Relaxed structures: GeS2

The amount of Ir in GeS2 was varied, by putting it in place of one Ge atom in cells of 48, 30 and 12 atoms. In each cell the atoms and the lattice relaxed.

Ir substituting for Ge in GeS2 (I-42d), 6.25% Ir, spin-polarized, relaxed in r2SCAN (our DFT code):
{"group": "I-4", "cell": {"a": 11.405, "c": 17.896}, "sites": [["Ge", "2c", 0, 0.5, 0.25], ["Ge", "4e", 0, 0, 0.2514], ["Ge", "8g", 0.0011, 0.2505, 0.3758], ["Ge", "8g", 0.0029, 0.7542, 0.8739], ["Ge", "8g", 0.2467, 0.2506, 0.999], ["Ir", "2d", 0, 0.5, 0.75], ["S", "8g", 0.1128, 0.6255, 0.3127], ["S", "8g", 0.1139, 0.6339, 0.805], ["S", "8g", 0.1141, 0.1226, 0.8123], ["S", "8g", 0.1143, 0.1239, 0.3143], ["S", "8g", 0.1217, 0.3628, 0.9352], ["S", "8g", 0.1253, 0.8614, 0.4386], ["S", "8g", 0.1264, 0.8674, 0.9383], ["S", "8g", 0.1269, 0.3638, 0.4378]]}

Ir substituting for Ge in GeS2 (I-42d), 6.25% Ir, spin-polarized, relaxed in PBEsol (our DFT code):
{"group": "I-4", "cell": {"a": 11.228, "c": 17.846}, "sites": [["Ge", "2c", 0, 0.5, 0.25], ["Ge", "4e", 0, 0, 0.2516], ["Ge", "8g", 0.0018, 0.2503, 0.376], ["Ge", "8g", 0.0038, 0.7546, 0.8736], ["Ge", "8g", 0.2456, 0.2509, 0.9988], ["Ir", "2d", 0, 0.5, 0.75], ["S", "8g", 0.1168, 0.626, 0.3127], ["S", "8g", 0.1182, 0.6343, 0.8034], ["S", "8g", 0.1186, 0.1226, 0.8121], ["S", "8g", 0.1196, 0.1233, 0.3145], ["S", "8g", 0.1209, 0.3674, 0.9347], ["S", "8g", 0.1254, 0.8655, 0.4388], ["S", "8g", 0.1267, 0.8729, 0.9383], ["S", "8g", 0.1278, 0.3682, 0.4378]]}

Ir substituting for Ge in GeS2 (I-42d), 6.25% Ir, spin-polarized, relaxed in r2SCAN+D3(BJ)-ATM (our DFT code):
{"group": "I-4", "cell": {"a": 11.194, "c": 18.007}, "sites": [["Ge", "2c", 0, 0.5, 0.25], ["Ge", "4e", 0, 0, 0.2513], ["Ge", "8g", 0.0008, 0.2505, 0.3758], ["Ge", "8g", 0.0034, 0.7541, 0.874], ["Ge", "8g", 0.2465, 0.2507, 0.9987], ["Ir", "2d", 0, 0.5, 0.75], ["S", "8g", 0.1164, 0.6255, 0.3126], ["S", "8g", 0.1172, 0.1229, 0.8123], ["S", "8g", 0.1177, 0.1239, 0.3143], ["S", "8g", 0.118, 0.6338, 0.8053], ["S", "8g", 0.1216, 0.3666, 0.935], ["S", "8g", 0.1257, 0.8649, 0.4385], ["S", "8g", 0.1264, 0.871, 0.9386], ["S", "8g", 0.1268, 0.3672, 0.4377]]}

Ir substituting for Ge in GeS2 (I-42d), 10% Ir, spin-polarized, relaxed in r2SCAN (our DFT code):
{"group": "I-4", "cell": {"a": 12.796, "c": 8.896}, "sites": [["Ge", "2a", 0, 0, 0], ["Ge", "8g", 0.0979, 0.7989, 0.7487], ["Ge", "8g", 0.103, 0.2972, 0.4988], ["Ir", "2c", 0, 0.5, 0.25], ["S", "8g", 0.0413, 0.1461, 0.8769], ["S", "8g", 0.0426, 0.6588, 0.6224], ["S", "8g", 0.0607, 0.1505, 0.3784], ["S", "8g", 0.0628, 0.6437, 0.1402], ["S", "8g", 0.2408, 0.7469, 0.8706]]}

Ir substituting for Ge in GeS2 (I-42d), 10% Ir, spin-polarized, relaxed in PBEsol (our DFT code):
{"group": "I-4", "cell": {"a": 12.57, "c": 8.888}, "sites": [["Ge", "2a", 0, 0, 0], ["Ge", "8g", 0.0978, 0.7986, 0.7485], ["Ge", "8g", 0.1034, 0.2967, 0.4985], ["Ir", "2c", 0, 0.5, 0.25], ["S", "8g", 0.0444, 0.6549, 0.6215], ["S", "8g", 0.0449, 0.1487, 0.8779], ["S", "8g", 0.0568, 0.1477, 0.3787], ["S", "8g", 0.0619, 0.6472, 0.1429], ["S", "8g", 0.2454, 0.7488, 0.8691]]}

Ir substituting for Ge in GeS2 (I-42d), 10% Ir, spin-polarized, relaxed in r2SCAN+D3(BJ)-ATM (our DFT code):
{"group": "I-4", "cell": {"a": 12.559, "c": 8.949}, "sites": [["Ge", "2b", 0, 0, 0.5], ["Ge", "8g", 0.0979, 0.2014, 0.2485], ["Ge", "8g", 0.1032, 0.7025, 0.9986], ["Ir", "2d", 0, 0.5, 0.75], ["S", "8g", 0.0439, 0.8522, 0.3771], ["S", "8g", 0.0442, 0.3441, 0.1216], ["S", "8g", 0.058, 0.8506, 0.8778], ["S", "8g", 0.061, 0.353, 0.6396], ["S", "8g", 0.2437, 0.252, 0.3704]]}

Ir substituting for Ge in GeS2 (I-42d), 25% Ir, relaxed in r2SCAN (our DFT code):
{"group": "P-4", "cell": {"a": 5.873, "c": 8.472}, "sites": [["Ge", "1b", 0, 0, 0.5], ["Ge", "2g", 0, 0.5, 0.2467], ["Ir", "1c", 0.5, 0.5, 0], ["S", "4h", 0.2219, 0.251, 0.3747], ["S", "4h", 0.2354, 0.7227, 0.107]]}

Ir substituting for Ge in GeS2 (I-42d), 25% Ir, relaxed in PBEsol (our DFT code):
{"group": "P-4", "cell": {"a": 5.775, "c": 8.346}, "sites": [["Ge", "1b", 0, 0, 0.5], ["Ge", "2g", 0, 0.5, 0.2436], ["Ir", "1c", 0.5, 0.5, 0], ["S", "4h", 0.2321, 0.2517, 0.374], ["S", "4h", 0.2328, 0.7342, 0.1009]]}

Ir substituting for Ge in GeS2 (I-42d), 25% Ir, relaxed in LDA (GPAW):
{"group": "P-4", "cell": {"a": 5.62, "c": 8.288}, "sites": [["Ge", "1b", 0, 0, 0.5], ["Ge", "2g", 0, 0.5, 0.2423], ["Ir", "1c", 0.5, 0.5, 0], ["S", "4h", 0.2314, 0.746, 0.0986], ["S", "4h", 0.2433, 0.2517, 0.3733]]}

Ir substituting for Ge in GeS2 (I-42d), 25% Ir, relaxed in r2SCAN+D3(BJ)-ATM (our DFT code):
{"group": "P-4", "cell": {"a": 5.792, "c": 8.433}, "sites": [["Ge", "1b", 0, 0, 0.5], ["Ge", "2g", 0, 0.5, 0.2464], ["Ir", "1c", 0.5, 0.5, 0], ["S", "4h", 0.2283, 0.2509, 0.3744], ["S", "4h", 0.2345, 0.7295, 0.1066]]}
